Relaxed structures: HoRu2Ge2

Films of HoRu2Ge2 with (100) faces were cut to different thicknesses. Each has the bulk's composition, and bare surfaces. The in-plane lattice was held at the bulk's, and all atoms relaxed.

HoRu2Ge2 (I4/mmm), spin-polarized, relaxed in PBEsol:
{"group": "I4/mmm", "cell": {"a": 4.209, "c": 9.814}, "sites": [["Ge", "4e", 0, 0, 0.3703], ["Ho", "2a", 0, 0, 0], ["Ru", "4d", 0, 0.5, 0.25]]}

The (100) surface of HoRu2Ge2 (I4/mmm), 4.2 Å film, spin-polarized, relaxed in PBEsol:
10
Lattice="9.814 0 0 0 4.2093 0 0 0 15.1047" pbc="T T F"
Ge 1.303 2.105 6.095
Ge 8.511 2.105 6.095
Ru 2.441 0 6.813
Ru 7.373 0 6.813
Ho 4.907 2.105 7.003
Ho 0 0 8.102
Ru 2.466 2.105 8.292
Ru 7.348 2.105 8.292
Ge 3.604 0 9.01
Ge 6.21 0 9.01

The (100) surface of HoRu2Ge2 (I4/mmm), 8.4 Å film, spin-polarized, relaxed in PBEsol:
20
Lattice="9.814 0 0 0 4.2093 0 0 0 19.314" pbc="T T F"
Ge 1.349 2.105 6.398
Ge 8.465 2.105 6.398
Ru 2.517 0 6.586
Ru 7.297 0 6.586
Ho 4.907 2.105 6.622
Ho 0 0 8.458
Ru 2.466 2.105 8.581
Ru 7.348 2.105 8.581
Ge 3.66 0 8.68
Ge 6.154 0 8.68
Ge 1.247 2.105 10.634
Ge 8.567 2.105 10.634
Ru 2.441 0 10.733
Ru 7.373 0 10.733
Ho 4.907 2.105 10.856
Ho 0 0 12.692
Ru 2.39 2.105 12.728
Ru 7.424 2.105 12.728
Ge 3.558 0 12.916
Ge 6.256 0 12.916
